Crystal record: HfNi3Zn2 (P-3m1)

The starting structure is a calculated one from the Alexandria database (agm005795911).

Our DFT code relaxed the cell in r2SCAN, with our DFT code's soft PAW datasets, plane waves to 500 eV, Gaussian smearing of 0.1 eV. That geometry also served for the hybrid HSE06 (our DFT code). A copy was also relaxed with PBEsol (our DFT code) and the machine-learned potential PET-OMat-S.

Computing times, on virtual CPUs of a shared Intel Xeon server
Method | k-points | One run
r2SCAN (our DFT code) | 9×9×3 | 2 min on 2 CPUs
r2SCAN (VASP) | 9×9×3 | not given
PBEsol (our DFT code) | 9×9×3 | 2.3 min on 1 CPU
r2SCAN (our DFT code, second run) | 9×9×3 | 2.5 min on 1 CPU
HSE06 (our DFT code) | 9×9×3 | 3 min on 8 CPUs
PET-OMat-S | n/a | under 1 s on 1 CPU
One run is the wall time to compute the 12-atom cell from scratch, at fixed geometry with those k-points, plus any analysis of its bands, orbitals and charges, which differs between methods.

The properties listed below are for a state with no moment on Ni. HSE06 tends to make a metal's bands too wide and its moments too large, so a GGA is often nearer to measurement. The density of states is a broadened average over interpolated bands, and can be 20% or more from the value at the Fermi level itself.

The crystal is trigonal (P-3m1). Its primitive cell in extended XYZ format, in Å:
12
Lattice="4.174 0 0 -2.087 3.6148 0 0 0 10.2959" pbc="T T T"
Ni 0 0 2.747
Ni 0 0 7.549
Ni 0 2.41 4.347
Ni 2.087 1.205 5.949
Ni 0 2.41 9.461
Ni 2.087 1.205 0.835
Zn 0 0 0
Zn 0 0 5.148
Zn 0 2.41 6.822
Zn 2.087 1.205 3.474
Hf 0 2.41 1.775
Hf 2.087 1.205 8.521

Property | Method and value
Formation energy (eV/atom) | r2SCAN gives −0.335, PBEsol gives −0.356, PET-OMat-S gives −0.354
Volume per atom (Å³) | r2SCAN gives 12.95, PBEsol gives 12.80, PET-OMat-S gives 13.32
Bulk modulus (GPa) | PBEsol gives 169
Density of states within 0.4 eV of E_F (states/eV per atom) | r2SCAN gives 0.59, HSE06 gives 0.45, PBEsol gives 0.61
Shear modulus (GPa) | PBEsol gives 28
Debye temperature from elasticity (K) | PBEsol gives 237
Highest phonon at Γ (cm⁻¹) | PBEsol gives 251, PET-OMat-S gives 233

It has no band gap in r2SCAN. It has none in HSE06 either.

At 0 K, PBEsol finds no imaginary vibration at the zone centre, though PET-OMat-S finds almost no stiffness against one strain.